Relaxed structures: La3Y2ScTe6

One point defect at a time was put into La3Y2ScTe6: Y vacancy; Te vacancy (next to 3 La, 1 Sc and 2 Y); Sc-on-La antisite (site 1 of 2). The perfect cell has 36 atoms. Its lattice was held, and the atoms relaxed.

La3Y2ScTe6 (C2/m), relaxed in r2SCAN:
{"group": "C2/m", "cell": {"a": 19.471, "b": 4.411, "c": 8.958, "beta": 104.61}, "sites": [["La", "2a", 0, 0, 0], ["La", "4i", 0.1701, 0.5, 0.3362], ["Sc", "2c", 0, 0, 0.5], ["Te", "4i", 0.002, 0.5, 0.7303], ["Te", "4i", 0.1575, 0, 0.5901], ["Te", "4i", 0.1704, 0, 0.074], ["Y", "4i", 0.1665, 0.5, 0.8328]]}

La3Y2ScTe6 (C2/m), relaxed in PBEsol:
{"group": "C2/m", "cell": {"a": 19.168, "b": 4.346, "c": 8.816, "beta": 104.52}, "sites": [["La", "2a", 0, 0, 0], ["La", "4i", 0.1703, 0.5, 0.3358], ["Sc", "2c", 0, 0, 0.5], ["Te", "4i", 0.0017, 0.5, 0.73], ["Te", "4i", 0.1574, 0, 0.5894], ["Te", "4i", 0.1703, 0, 0.0744], ["Y", "4i", 0.1665, 0.5, 0.8331]]}

A neutral Y vacancy in La3Y2ScTe6 (C2/m), 36-atom cell, relaxed in r2SCAN:
35
Lattice="-2.2352 4.4108 8.6748 -7.5004 2.2054 -8.6478 -9.7356 -6.6162 0.0269" pbc="T T T"
Y -11.109 -0.032 -7.187
Te -8.136 0.007 -6.306
La -14.657 -2.201 -5.724
Te -11.493 -2.243 -5.105
Sc -8.63 2.195 -4.31
Te -15.498 -0.009 -3.517
Te -5.74 2.213 -3.542
La -12.27 -4.43 -2.887
La -12.307 0.014 -2.875
Te -9.09 -0.009 -2.306
Te -9.089 4.412 -2.313
Y -15.838 -2.199 -1.39
Y -6.094 0.01 -1.438
Te -12.89 -2.17 -0.592
Te -3.148 -0.001 -0.624
Te -12.894 2.164 -0.564
La -9.765 -2.204 0.045
La -9.765 2.209 0.043
Te -6.592 -2.197 0.652
Te -16.282 -0.002 0.701
Te -6.597 2.196 0.661
Y -3.62 2.237 1.461
Te -10.375 -4.417 2.374
Te -10.396 0 2.351
La -7.158 4.405 2.93
La -7.176 -0.002 2.953
Te -13.717 -2.157 3.538
Te -3.981 0.003 3.56
Sc -10.885 2.181 4.329
Sc -10.887 -2.168 4.354
Te -7.995 2.203 5.14
La -4.792 2.212 5.764
Te -11.317 0.008 6.382
Y -8.33 -0.019 7.247
La -2.236 4.407 8.666

A neutral Y vacancy in La3Y2ScTe6 (C2/m), 36-atom cell, relaxed in PBEsol:
35
Lattice="-2.1934 4.3462 8.5391 -7.3905 2.1731 -8.5204 -9.584 -6.5193 0.0187" pbc="T T T"
Y -10.943 -0.03 -7.093
Te -8.012 0.004 -6.216
La -14.437 -2.172 -5.652
Te -11.311 -2.251 -5.073
Sc -8.5 2.164 -4.251
Te -15.262 -0.007 -3.483
Te -5.658 2.179 -3.496
La -12.114 -0.014 -2.859
La -12.097 -4.334 -2.825
Te -8.953 -0.012 -2.284
Te -8.957 4.353 -2.288
Y -15.596 -2.168 -1.381
Y -5.999 0.009 -1.412
Te -3.078 0.001 -0.617
Te -12.693 2.098 -0.559
Te -12.695 -2.092 -0.549
La -9.606 -2.175 0.035
La -19.135 0.001 0.043
La -9.606 2.174 0.025
Te -6.488 -2.168 0.638
Te -15.968 -0.002 0.694
Te -6.495 2.167 0.651
Y -3.562 2.204 1.436
Te -10.211 -4.35 2.335
Te -10.273 0 2.296
La -7.082 -0.004 2.884
La -7.047 4.346 2.875
Te -13.504 -2.095 3.472
Te -3.928 0.001 3.506
Sc -10.714 -2.141 4.275
Sc -10.711 2.152 4.258
Te -7.866 2.17 5.046
La -4.717 2.179 5.677
Te -11.144 0.005 6.268
Y -8.201 -0.017 7.131

A neutral Te vacancy (next to 3 La, 1 Sc and 2 Y) in La3Y2ScTe6 (C2/m), 36-atom cell, relaxed in r2SCAN:
35
Lattice="-2.2352 4.4108 8.6748 -7.5004 2.2054 -8.6478 -9.7356 -6.6162 0.0269" pbc="T T T"
Y -11.077 0.018 -7.187
Te -8.121 0.011 -6.279
La -14.667 -2.296 -5.702
Te -11.473 -2.199 -5.093
Sc -8.624 -2.19 -4.288
Sc -8.661 2.199 -4.324
Te -15.48 -0.025 -3.541
La -12.386 -4.409 -2.911
La -12.288 -0.039 -2.879
Te -9.068 0.032 -2.296
Te -9.06 4.389 -2.328
Y -15.807 -2.299 -1.491
Y -6.094 0.074 -1.451
Te -12.874 -2.208 -0.589
Te -3.146 0.017 -0.622
Te -12.907 2.191 -0.61
La -9.73 -2.206 0.017
La -9.743 2.239 0.037
La -9.736 6.587 0.022
Te -16.319 -0.062 0.612
Te -6.57 -2.205 0.661
Te -6.595 2.26 0.701
Y -13.388 -0.011 1.514
Y -3.608 2.201 1.458
Te -10.36 -4.423 2.367
Te -10.38 0.007 2.366
La -7.166 0.019 2.945
La -7.179 4.5 3.01
Te -13.706 -2.217 3.597
Te -3.986 0.005 3.588
Sc -10.85 -2.209 4.373
Te -7.994 2.23 5.151
La -4.79 2.241 5.785
Te -11.389 -0.006 6.351
Y -8.39 -0.012 7.21

A neutral Te vacancy (next to 3 La, 1 Sc and 2 Y) in La3Y2ScTe6 (C2/m), 36-atom cell, relaxed in PBEsol:
35
Lattice="-2.1934 4.3462 8.5391 -7.3905 2.1731 -8.5204 -9.584 -6.5193 0.0187" pbc="T T T"
Y -10.915 0.013 -7.084
Te -7.997 0.009 -6.187
La -14.438 -2.228 -5.668
Te -11.31 -2.174 -5.021
Sc -8.531 2.169 -4.256
Sc -8.504 -2.162 -4.227
Te -15.237 -0.033 -3.504
La -12.135 -4.347 -2.858
La -12.09 -0.024 -2.84
Te -8.936 0.026 -2.273
Te -8.931 4.33 -2.299
Y -15.588 -2.239 -1.448
Y -6.022 0.053 -1.402
Te -12.681 -2.179 -0.611
Te -3.102 0.015 -0.624
Te -12.705 2.165 -0.616
La -9.587 -2.171 0.011
La -9.59 2.199 0.022
La -9.586 6.496 0.012
Te -6.473 -2.17 0.645
Te -16.063 -0.058 0.608
Te -6.493 2.221 0.686
Y -3.55 2.176 1.432
Y -13.157 -0.015 1.46
Te -10.194 -4.358 2.328
Te -10.208 0.009 2.331
La -7.048 0.019 2.894
La -7.061 4.399 2.926
Te -13.501 -2.178 3.532
Te -3.919 0.007 3.527
Sc -10.69 -2.175 4.299
Te -7.862 2.201 5.065
La -4.703 2.198 5.692
Te -11.197 -0.005 6.246
Y -8.255 -0.018 7.097

A neutral Sc-on-La antisite (site 1 of 2) in La3Y2ScTe6 (C2/m), 36-atom cell, relaxed in r2SCAN:
{"group": "P-1", "cell": {"a": 9.985, "b": 11.658, "c": 11.771, "alpha": 64.91, "beta": 86.49, "gamma": 65.36}, "sites": [["La", "2i", 0.1125, 0.5492, 0.108], ["La", "2i", 0.2201, 0.1164, 0.226], ["La", "2i", 0.3325, 0.6678, 0.3328], ["La", "2i", 0.4456, 0.2183, 0.4425], ["Sc", "1a", 0, 0, 0], ["Sc", "1g", 0, 0.5, 0.5], ["Sc", "2i", 0.3415, 0.1643, 0.8353], ["Te", "2i", 0.0178, 0.2423, 0.7543], ["Te", "2i", 0.097, 0.3134, 0.3735], ["Te", "2i", 0.114, 0.8168, 0.8631], ["Te", "2i", 0.2121, 0.8609, 0.4797], ["Te", "2i", 0.2373, 0.3528, 0.9605], ["Te", "2i", 0.3165, 0.415, 0.5943], ["Te", "2i", 0.3309, 0.9265, 0.0703], ["Te", "2i", 0.4312, 0.9792, 0.706], ["Te", "2i", 0.4546, 0.4718, 0.1878], ["Y", "2i", 0.1118, 0.0557, 0.6103], ["Y", "2i", 0.2173, 0.6172, 0.7274], ["Y", "2i", 0.4451, 0.7224, 0.9442]]}

A neutral Sc-on-La antisite (site 1 of 2) in La3Y2ScTe6 (C2/m), 36-atom cell, relaxed in PBEsol:
{"group": "P-1", "cell": {"a": 9.829, "b": 11.486, "c": 11.591, "alpha": 64.89, "beta": 86.4, "gamma": 65.34}, "sites": [["La", "2i", 0.1135, 0.5499, 0.1079], ["La", "2i", 0.22, 0.1157, 0.2261], ["La", "2i", 0.3314, 0.6684, 0.332], ["La", "2i", 0.4456, 0.2191, 0.4428], ["Sc", "1a", 0, 0, 0], ["Sc", "1g", 0, 0.5, 0.5], ["Sc", "2i", 0.3461, 0.1633, 0.8358], ["Te", "2i", 0.0204, 0.2424, 0.7544], ["Te", "2i", 0.0973, 0.3137, 0.3727], ["Te", "2i", 0.1136, 0.8173, 0.8634], ["Te", "2i", 0.2127, 0.8608, 0.4793], ["Te", "2i", 0.2361, 0.3528, 0.9605], ["Te", "2i", 0.3166, 0.4155, 0.5945], ["Te", "2i", 0.3291, 0.9277, 0.0693], ["Te", "2i", 0.4317, 0.9788, 0.7055], ["Te", "2i", 0.4543, 0.4716, 0.1882], ["Y", "2i", 0.1113, 0.0557, 0.6101], ["Y", "2i", 0.2175, 0.6182, 0.7279], ["Y", "2i", 0.4453, 0.7219, 0.9447]]}
